Computed properties of ZrSn2Se6 (P-3m1)

This crystal was modelled from ZrPt2Se6 (P-3m1; itself made from PtSe2 by substitution) by replacing Pt by Sn.

Structure relaxed by r2SCAN+D3(BJ) in our DFT code. Also run on that structure: LDA (GPAW). Relaxed separately: the hybrid HSE06+D3(BJ) (our DFT code) and rVV10 (our DFT code).

Computing times, on virtual CPUs of a shared AMD EPYC server
Method | k-points | One run
r2SCAN+D3(BJ) (our DFT code) | 9×9×2 | 68 s on 1 CPU
r2SCAN+D3(BJ) (VASP) | 9×9×2 | not given
rVV10 (our DFT code) | 9×9×2 | 48 s on 1 CPU
LDA (GPAW) | 9×9×2 | not given
r2SCAN-L (VASP) | 9×9×2 | not given
r2SCAN+D3(BJ)-ATM (our DFT code) | 9×9×2 | 38 s on 1 CPU
HSE06+D3(BJ) (our DFT code) | 9×9×2 | 62 s on 6 CPUs
One run is the wall time to compute the 9-atom cell from scratch, at fixed geometry with those k-points, plus any analysis of its bands, orbitals and charges, which differs between methods.

HSE06+D3(BJ) (our DFT code): In tests on layered crystals, this functional made a layer's own lattice about 1% too small, and put the layers about 3% too close.

The crystal is trigonal, P-3m1 (No. 164), with a = 3.811 Å, c = 18.623 Å. Its sites are Se 2d (2/3, 1/3, 0.0828), 2d (2/3, 1/3, 0.4164), 2d (1/3, 2/3, 0.2522); Zr 1b (0, 0, 1/2); Sn 2c (0, 0, 0.1675). Zr has 6 Se at 2.70 Å; Sn has 6 Se at 2.71 Å.

Property | r2SCAN+D3(BJ) | HSE06+D3(BJ) | rVV10 | LDA
Band gap (eV) | 0.72 | 0.85 | 0.21 | 0.29
Formation energy (eV/atom) | −0.822 | −0.811 | −0.637 | n/a
Volume per atom (Å³) | 26.03 | 24.34 | 26.77 | n/a
Bulk modulus (GPa) | n/a | 41 | 34 | n/a
Harmonic-mean electron mass (m_e) | 0.438 | 0.442 | n/a | n/a
Harmonic-mean hole mass (m_e) | 0.31 | 0.46 | n/a | n/a
Shear modulus (GPa) | n/a | 26 | 18 | n/a
Highest TO phonon at Γ (cm⁻¹) | 262 | 274 | 237 | n/a

In r2SCAN+D3(BJ) the gap is indirect; the valence edge is mainly Se p; the conduction edge is mainly Se p, Zr d and Sn s.

At 0 K, r2SCAN+D3(BJ) finds no imaginary vibration at the zone centre.